Cs3AgF4 (Immm)

The starting structure is a calculated one from the Alexandria database (agm006035596).

The geometry is from HSE06 (420 eV cutoff) under symmetry constraints. Values from r2SCAN, the machine-learned potential SevenNet-0 and r2SCAN+rVV10 follow a separate relaxation.

Computing times, on virtual CPUs of a shared AMD EPYC server
Method | k-points | One run
HSE06 | 6×6×6 | 59 s on 6 CPUs
r2SCAN | 6×6×6 | 61 s on 1 CPU
r2SCAN+rVV10 | 6×6×6 | 27 s on 1 CPU
HISS | 4×4×4 | 56 s on 2 CPUs
SevenNet-0 | n/a | under 1 s on 1 CPU
One run is the wall time to compute the 8-atom cell from scratch, at fixed geometry with those k-points, plus any analysis of its bands, orbitals and charges, which differs between methods. Semilocal runs correct the energies, forces and stresses of HISS for a coarse k-mesh, and a single run's time leaves them out.

data_Cs3AgF4
_symmetry_space_group_name_H-M 'Immm'
_symmetry_Int_Tables_number 71
_cell_length_a 4.118
_cell_length_b 6.989
_cell_length_c 13.999
_cell_angle_alpha 90
_cell_angle_beta 90
_cell_angle_gamma 90
loop_
_atom_site_label
_atom_site_fract_x
_atom_site_fract_y
_atom_site_fract_z
F1 0 0.238 0.3818
Ag1 0 0 0.5
Cs1 0 0 0
Cs2 0 0.5 0.216

Ag has 4 F at 2.35 Å.

At 0 K, PBEsol in a DFT program finds it unstable against strain.

Band gap (eV): HSE06 gives 4.05, r2SCAN gives 2.74, r2SCAN+rVV10 gives 2.71
Formation energy (eV/atom): HSE06 gives −2.286, r2SCAN gives −2.422, SevenNet-0 gives −2.215, r2SCAN+rVV10 gives −2.466
Volume per atom (Å³): HSE06 gives 25.18, r2SCAN gives 24.25, SevenNet-0 gives 26.26, r2SCAN+rVV10 gives 23.42
Harmonic-mean electron mass (m_e): r2SCAN gives 0.654, r2SCAN+rVV10 gives 0.645
Highest TO phonon at Γ (cm⁻¹): SevenNet-0 gives 284

In HSE06 the gap is direct.